V4InGaC2 (P-3m1)

This crystal was modelled from V2GaC (P63/mmc) by making a 2 + 2 superlattice of Ga and In (0001) planes.

Method
VASP relaxed the cell in r2SCAN, with PBE PAW potentials (C, V_sv, Ga_d, In_d), a 520 eV cutoff, Gaussian smearing of 0.1 eV. A copy was also relaxed with the machine-learned potential MACE-MPA-0.

Computing times, on virtual CPUs of a shared AMD EPYC server
Method | k-points | One run
r2SCAN (VASP) | 11×11×1 | not given
r2SCAN (GPAW) | 11×11×1 | 5.6 min on 8 CPUs
SCAN+rVV10 (VASP) | 11×11×1 | not given
MACE-MPA-0 | n/a | 1 s on 1 CPU
One run is the wall time to compute the 16-atom cell from scratch, at fixed geometry with those k-points, plus any analysis of its bands, orbitals and charges, which differs between methods.

The formation energy's elemental references include diamond-cubic C. The density of states is a broadened average over interpolated bands, and can be 20% or more from the value at the Fermi level itself.

Structure
The crystal is trigonal (P-3m1). Its primitive cell in POSCAR format:
V4InGaC2
1.0
2.969 0 0
-1.4845 2.5712 0
0 0 26.2776
C V In Ga
4 8 2 2
Direct
0 0 0.9903
0 0 0.5097
0 0 0.25
0 0 0.75
0.3333 0.6667 0.2906
0.3333 0.6667 0.7912
0.6667 0.3333 0.2094
0.6667 0.3333 0.7088
0.6667 0.3333 0.0307
0.6667 0.3333 0.551
0.3333 0.6667 0.4693
0.3333 0.6667 0.949
0.3333 0.6667 0.12
0.6667 0.3333 0.38
0.3333 0.6667 0.63
0.6667 0.3333 0.87

Stability
At 0 K, MACE-MPA-0 finds no imaginary vibration in a supercell of 64 atoms.

Properties
Property | r2SCAN | MACE-MPA-0
Formation energy (eV/atom) | −0.532 | −0.465
Volume per atom (Å³) | 12.54 | 12.67
Bulk modulus (GPa) | n/a | 167
Density of states within 0.4 eV of E_F (states/eV per atom) | 0.61 | n/a

It has no band gap in r2SCAN, and the states at the Fermi level are mainly V d.